Relaxed structures: Ti6GeSi2

In Ti6GeSi2, every Ti atom was replaced by Mo, Ta or W. Each began in the structure of Ti6GeSi2, and the atoms and the lattice relaxed within its symmetry.

Ti6GeSi2 (P-62m), relaxed in PBEsol (our DFT code):
{"group": "P-62m", "cell": {"a": 6.862, "c": 3.422}, "sites": [["Ge", "1a", 0, 0, 0], ["Si", "2d", "1/3", "2/3", 0.5], ["Ti", "3f", 0, 0.4051, 0], ["Ti", "3g", 0, 0.7351, 0.5]]}

Ti6GeSi2 (P-62m), relaxed in LDA (GPAW):
{"group": "P-62m", "cell": {"a": 6.804, "c": 3.387}, "sites": [["Ge", "1a", 0, 0, 0], ["Si", "2d", "1/3", "2/3", 0.5], ["Ti", "3f", 0, 0.405, 0], ["Ti", "3g", 0, 0.7345, 0.5]]}

Ti6GeSi2 (P-62m), relaxed in TM (VASP):
{"group": "P-62m", "cell": {"a": 6.882, "c": 3.437}, "sites": [["Ge", "1a", 0, 0, 0], ["Si", "2d", "1/3", "2/3", 0.5], ["Ti", "3f", 0, 0.4052, 0], ["Ti", "3g", 0, 0.7358, 0.5]]}

Ti6GeSi2 (P-62m), relaxed in HSE06 (our DFT code):
{"group": "P-62m", "cell": {"a": 6.865, "c": 3.455}, "sites": [["Ge", "1a", 0, 0, 0], ["Si", "2d", "1/3", "2/3", 0.5], ["Ti", "3f", 0, 0.4057, 0], ["Ti", "3g", 0, 0.7359, 0.5]]}

Ti6GeSi2 (P-62m), relaxed in HSEsol (our DFT code):
{"group": "P-62m", "cell": {"a": 6.822, "c": 3.422}, "sites": [["Ge", "1a", 0, 0, 0], ["Si", "2d", "1/3", "2/3", 0.5], ["Ti", "3f", 0, 0.4054, 0], ["Ti", "3g", 0, 0.7359, 0.5]]}

Mo6GeSi2 (P-62m), relaxed in LDA (GPAW):
{"group": "P-62m", "cell": {"a": 6.927, "c": 3.099}, "sites": [["Ge", "1a", 0, 0, 0], ["Mo", "3f", 0, 0.3934, 0], ["Mo", "3g", 0, 0.7231, 0.5], ["Si", "2d", "1/3", "2/3", 0.5]]}

Mo6GeSi2 (P-62m), relaxed in r2SCAN (our DFT code):
{"group": "P-62m", "cell": {"a": 6.969, "c": 3.169}, "sites": [["Ge", "1a", 0, 0, 0], ["Mo", "3f", 0, 0.3954, 0], ["Mo", "3g", 0, 0.725, 0.5], ["Si", "2d", "1/3", "2/3", 0.5]]}

Mo6GeSi2 (P-62m), relaxed in TM (VASP):
{"group": "P-62m", "cell": {"a": 6.976, "c": 3.147}, "sites": [["Ge", "1a", 0, 0, 0], ["Mo", "3f", 0, 0.3943, 0], ["Mo", "3g", 0, 0.7245, 0.5], ["Si", "2d", "1/3", "2/3", 0.5]]}

Mo6GeSi2 (P-62m), relaxed in HSE06 (our DFT code):
{"group": "P-62m", "cell": {"a": 6.927, "c": 3.161}, "sites": [["Ge", "1a", 0, 0, 0], ["Mo", "3f", 0, 0.3952, 0], ["Mo", "3g", 0, 0.7249, 0.5], ["Si", "2d", "1/3", "2/3", 0.5]]}

Mo6GeSi2 (P-62m), relaxed in HSEsol (our DFT code):
{"group": "P-62m", "cell": {"a": 6.893, "c": 3.138}, "sites": [["Ge", "1a", 0, 0, 0], ["Mo", "3f", 0, 0.395, 0], ["Mo", "3g", 0, 0.725, 0.5], ["Si", "2d", "1/3", "2/3", 0.5]]}

Ta6GeSi2 (P-62m), unstable to distortion according to a learned potential, relaxed in LDA (GPAW):
{"group": "P-62m", "cell": {"a": 7.017, "c": 3.36}, "sites": [["Ge", "1a", 0, 0, 0], ["Si", "2d", "1/3", "2/3", 0.5], ["Ta", "3f", 0, 0.4071, 0], ["Ta", "3g", 0, 0.7323, 0.5]]}

Ta6GeSi2 (P-62m), unstable to distortion according to a learned potential, relaxed in r2SCAN (our DFT code):
{"group": "P-62m", "cell": {"a": 7.087, "c": 3.409}, "sites": [["Ge", "1a", 0, 0, 0], ["Si", "2d", "1/3", "2/3", 0.5], ["Ta", "3f", 0, 0.4103, 0], ["Ta", "3g", 0, 0.7329, 0.5]]}

Ta6GeSi2 (P-62m), unstable to distortion according to a learned potential, relaxed in TM (VASP):
{"group": "P-62m", "cell": {"a": 7.075, "c": 3.389}, "sites": [["Ge", "1a", 0, 0, 0], ["Si", "2d", "1/3", "2/3", 0.5], ["Ta", "3f", 0, 0.4071, 0], ["Ta", "3g", 0, 0.733, 0.5]]}

Ta6GeSi2 (P-62m), unstable to distortion according to a learned potential, relaxed in HSE06 (our DFT code):
{"group": "P-62m", "cell": {"a": 7.086, "c": 3.405}, "sites": [["Ge", "1a", 0, 0, 0], ["Si", "2d", "1/3", "2/3", 0.5], ["Ta", "3f", 0, 0.412, 0], ["Ta", "3g", 0, 0.7326, 0.5]]}

Ta6GeSi2 (P-62m), unstable to distortion according to a learned potential, relaxed in HSEsol (our DFT code):
{"group": "P-62m", "cell": {"a": 7.043, "c": 3.382}, "sites": [["Ge", "1a", 0, 0, 0], ["Si", "2d", "1/3", "2/3", 0.5], ["Ta", "3f", 0, 0.411, 0], ["Ta", "3g", 0, 0.7329, 0.5]]}

W6GeSi2 (P-62m), relaxed in LDA (GPAW):
{"group": "P-62m", "cell": {"a": 7.031, "c": 3.036}, "sites": [["Ge", "1a", 0, 0, 0], ["Si", "2d", "1/3", "2/3", 0.5], ["W", "3f", 0, 0.3881, 0], ["W", "3g", 0, 0.717, 0.5]]}

W6GeSi2 (P-62m), relaxed in r2SCAN (our DFT code):
{"group": "P-62m", "cell": {"a": 7.013, "c": 3.138}, "sites": [["Ge", "1a", 0, 0, 0], ["Si", "2d", "1/3", "2/3", 0.5], ["W", "3f", 0, 0.3918, 0], ["W", "3g", 0, 0.7221, 0.5]]}

W6GeSi2 (P-62m), relaxed in TM (VASP):
{"group": "P-62m", "cell": {"a": 7.07, "c": 3.075}, "sites": [["Ge", "1a", 0, 0, 0], ["Si", "2d", "1/3", "2/3", 0.5], ["W", "3f", 0, 0.3888, 0], ["W", "3g", 0, 0.7183, 0.5]]}

W6GeSi2 (P-62m), relaxed in HSE06 (our DFT code):
{"group": "P-62m", "cell": {"a": 6.987, "c": 3.142}, "sites": [["Ge", "1a", 0, 0, 0], ["Si", "2d", "1/3", "2/3", 0.5], ["W", "3f", 0, 0.3918, 0], ["W", "3g", 0, 0.7222, 0.5]]}

W6GeSi2 (P-62m), relaxed in HSEsol (our DFT code):
{"group": "P-62m", "cell": {"a": 6.951, "c": 3.122}, "sites": [["Ge", "1a", 0, 0, 0], ["Si", "2d", "1/3", "2/3", 0.5], ["W", "3f", 0, 0.3917, 0], ["W", "3g", 0, 0.7224, 0.5]]}

W6GeSi2 (P-62m), held on the lattice of Ti6GeSi2, relaxed in PBEsol (our DFT code):
{"group": "P-62m", "cell": {"a": 6.862, "c": 3.422}, "sites": [["Ge", "1a", 0, 0, 0], ["Si", "2d", "1/3", "2/3", 0.5], ["W", "3f", 0, 0.3984, 0], ["W", "3g", 0, 0.7327, 0.5]]}

W6GeSi2 (P-62m), held on the lattice of Ti6GeSi2, relaxed in LDA (GPAW):
{"group": "P-62m", "cell": {"a": 6.804, "c": 3.387}, "sites": [["Ge", "1a", 0, 0, 0], ["Si", "2d", "1/3", "2/3", 0.5], ["W", "3f", 0, 0.3987, 0], ["W", "3g", 0, 0.7326, 0.5]]}

W6GeSi2 (P-62m), held on the lattice of Ti6GeSi2, relaxed in r2SCAN (our DFT code):
{"group": "P-62m", "cell": {"a": 6.899, "c": 3.462}, "sites": [["Ge", "1a", 0, 0, 0], ["Si", "2d", "1/3", "2/3", 0.5], ["W", "3f", 0, 0.3989, 0], ["W", "3g", 0, 0.7333, 0.5]]}

W6GeSi2 (P-62m), held on the lattice of Ti6GeSi2, relaxed in TM (VASP):
{"group": "P-62m", "cell": {"a": 6.883, "c": 3.437}, "sites": [["Ge", "1a", 0, 0, 0], ["Si", "2d", "1/3", "2/3", 0.5], ["W", "3f", 0, 0.3986, 0], ["W", "3g", 0, 0.7331, 0.5]]}

W6GeSi2 (P-62m), held on the lattice of Ti6GeSi2, relaxed in HSE06 (our DFT code):
{"group": "P-62m", "cell": {"a": 6.865, "c": 3.455}, "sites": [["Ge", "1a", 0, 0, 0], ["Si", "2d", "1/3", "2/3", 0.5], ["W", "3f", 0, 0.3985, 0], ["W", "3g", 0, 0.7334, 0.5]]}

W6GeSi2 (P-62m), held on the lattice of Ti6GeSi2, relaxed in HSEsol (our DFT code):
{"group": "P-62m", "cell": {"a": 6.822, "c": 3.421}, "sites": [["Ge", "1a", 0, 0, 0], ["Si", "2d", "1/3", "2/3", 0.5], ["W", "3f", 0, 0.3982, 0], ["W", "3g", 0, 0.7334, 0.5]]}
